Crystal record: Ir2CuZn5 (I4/mmm)

This crystal was built from Ni2CuZn5 (I4/mmm) by replacing Ni by Ir.

The DFT code relaxed the cell in r2SCAN, with the DFT code's soft PAW datasets, plane waves to 500 eV, Gaussian smearing of 0.1 eV. A copy was also relaxed with PBEsol and the machine-learned potential MACE-MPA-0.

Computing times, on virtual CPUs of a shared AMD EPYC server
Method | k-points | One run
r2SCAN | 10×10×10 | 88 s on 1 CPU
PBEsol | 10×10×10 | 52 s on 1 CPU
r2SCAN+rVV10 | 10×10×10 | 46 s on 1 CPU
HSE06 | 8×8×8 | 49 s on 8 CPUs
MACE-MPA-0 | n/a | under 1 s on 1 CPU
One run is the wall time to compute the 8-atom cell from scratch, at fixed geometry with those k-points, plus any analysis of its bands, orbitals and charges, which differs between methods.

The resistivity is only the part that phonons cause in a perfect, ordered crystal, by the Boltzmann equation with harmonic phonons and no thermal expansion. In tests, half of 74 compounds measured 1.1 to 2 times r2SCAN's value, or 1.2 to 2.1 times PBEsol's, in part from their defects. A quarter measured more, carbides often several times as much, and a few about a third less than was computed. Spin-orbit coupling is left out, and can matter with Ir: in tests with Ta, W, Re, Ir and Pt, leaving it out put the resistivity 4 to 36% low. The mean over directions is the inverse of the mean conductivity, and is near a polycrystal's value.

The crystal is tetragonal (I4/mmm). Its primitive cell in POSCAR format:
Ir2CuZn5
1.0
-2.6729 2.6729 3.7196
2.6729 -2.6729 3.7196
2.6729 2.6729 -3.7196
Ir Cu Zn
2 1 5
Direct
0.5 0 0.5
0 0.5 0.5
0 0 0
0.5 0.5 0
0.5 0.5 0.5
0.5 0 0
0 0 0.5
0 0.5 0

At 0 K, r2SCAN finds no imaginary vibration in a supercell of 64 atoms.

Formation energy (eV/atom): r2SCAN gives −0.221, PBEsol gives −0.184, MACE-MPA-0 gives −0.196
Volume per atom (Å³): r2SCAN gives 13.29, PBEsol gives 13.13, MACE-MPA-0 gives 13.76
Resistivity from phonons at 300 K (mean over directions), in μΩ cm: r2SCAN gives 16.12, PBEsol gives 15.25
Bulk modulus (GPa): PBEsol gives 179, MACE-MPA-0 gives 159

It has no band gap in r2SCAN. It has none in HSE06 either.